Relaxed structures: SrCu2Sn2

In SrCu2Sn2, a fraction x of the Cu atoms was replaced by Au. Every composition used one cell of 10 atoms with 4 of these sites, and the atoms and the lattice relaxed.

SrCu2Sn2 (P-1), relaxed in r2SCAN (VASP):
{"group": "P-1", "cell": {"a": 4.304, "b": 4.843, "c": 6.034, "alpha": 106.81, "beta": 110.72, "gamma": 90.0}, "sites": [["Cu", "2i", 0.2587, 0.8609, 0.518], ["Sn", "2i", 0.3538, 0.4262, 0.7086], ["Sr", "1a", 0, 0, 0]]}

SrCu2Sn2 (P-1), relaxed in PBEsol (Quantum ESPRESSO):
{"group": "P-1", "cell": {"a": 4.253, "b": 4.818, "c": 5.957, "alpha": 73.17, "beta": 69.24, "gamma": 89.98}, "sites": [["Cu", "2i", 0.2599, 0.8624, 0.4802], ["Sn", "2i", 0.3543, 0.4283, 0.2899], ["Sr", "1a", 0, 0, 0]]}

Sr2Cu3AuSn4 (P1), relaxed in PBEsol (Quantum ESPRESSO):
10
Lattice="-5.5935 -2.1558 0.0489 1.5136 4.3361 -4.6491 1.532 -4.3345 -4.6414" pbc="T T T"
Sr -2.543 -2.14 -9.184
Sn 0.868 -2.18 -7.344
Sn -1.83 0.112 -6.626
Au -0.948 -2.164 -5.306
Cu -0.987 2.175 -5.245
Sr 1.508 -0.01 -4.689
Cu -1.611 0.039 -3.973
Cu -1.587 -4.361 -3.935
Sn -0.769 -2.137 -2.576
Sn -3.318 -0.105 -1.975

SrCuAuSn2 (P1), relaxed in r2SCAN (VASP):
10
Lattice="-5.6905 -2.2126 0.075 1.5572 4.4579 -4.7516 1.582 -4.4555 -4.741" pbc="T T T"
Sn 0.893 -2.216 -7.433
Sn -1.822 0.006 -6.776
Au -0.982 -2.22 -5.387
Au -0.995 2.237 -5.392
Sr 1.565 -4.454 -4.737
Sr 1.553 0.003 -4.742
Cu -1.592 -4.448 -3.984
Cu -1.605 0.008 -3.989
Sn -0.676 -2.217 -2.687
Sn -3.392 0.005 -2.03

SrCuAuSn2 (P1), relaxed in PBEsol (Quantum ESPRESSO):
10
Lattice="-5.6187 -2.1871 0.0899 1.5483 4.4112 -4.7337 1.5763 -4.4083 -4.7217" pbc="T T T"
Sr 3.108 0.004 -9.446
Sn 0.898 -2.191 -7.389
Sn -1.777 0.007 -6.751
Au -0.95 -2.195 -5.352
Au -0.964 2.215 -5.358
Sr 1.546 0.003 -4.718
Cu -1.566 -4.399 -3.971
Cu -1.58 0.01 -3.977
Sn -0.664 -2.192 -2.661
Sn -3.339 0.006 -2.023

Sr2CuAu3Sn4 (P1), relaxed in PBEsol (Quantum ESPRESSO):
10
Lattice="-5.6283 -2.2344 0.1524 1.6008 4.5082 -4.7823 1.6303 -4.502 -4.7662" pbc="T T T"
Sr -2.399 -2.216 -9.329
Sn 1.022 -2.356 -7.435
Sn -1.823 0.032 -6.696
Au -0.879 -2.206 -5.45
Au -0.875 2.229 -5.4
Sr 1.604 -0.012 -4.833
Cu -1.531 0.013 -4.021
Au -1.54 -4.49 -3.88
Sn -0.674 -2.113 -2.687
Sn -3.277 -0.017 -2.025

SrAu2Sn2 (P-1), relaxed in r2SCAN (VASP):
{"group": "P-1", "cell": {"a": 4.647, "b": 5.144, "c": 6.146, "alpha": 70.63, "beta": 68.25, "gamma": 89.94}, "sites": [["Au", "2i", 0.2574, 0.8365, 0.4858], ["Sn", "2i", 0.3597, 0.4285, 0.2761], ["Sr", "1a", 0, 0, 0]]}

SrAu2Sn2 (P-1), relaxed in PBEsol (Quantum ESPRESSO):
{"group": "P-1", "cell": {"a": 4.604, "b": 5.119, "c": 6.077, "alpha": 70.28, "beta": 68.27, "gamma": 89.94}, "sites": [["Au", "2i", 0.2575, 0.8395, 0.4857], ["Sn", "2i", 0.359, 0.4322, 0.2766], ["Sr", "1a", 0, 0, 0]]}
